Relaxed structures: LaTaO4

In LaTaO4 at 4.5 GPa, every La atom was replaced by Al, Ti, Y or Lu. Each began in the structure of LaTaO4, and the atoms and the lattice relaxed at 4.5 GPa within its symmetry.

TiTaO4 (P-4m2), at 4.5 GPa, spin-polarized, relaxed in PBEsol (VASP):
{"group": "P-4m2", "cell": {"a": 3.441, "c": 4.984}, "sites": [["O", "2g", 0, 0.5, 0.309], ["O", "2g", 0, 0.5, 0.8021], ["Ta", "1c", 0.5, 0.5, 0.5], ["Ti", "1a", 0, 0, 0]]}
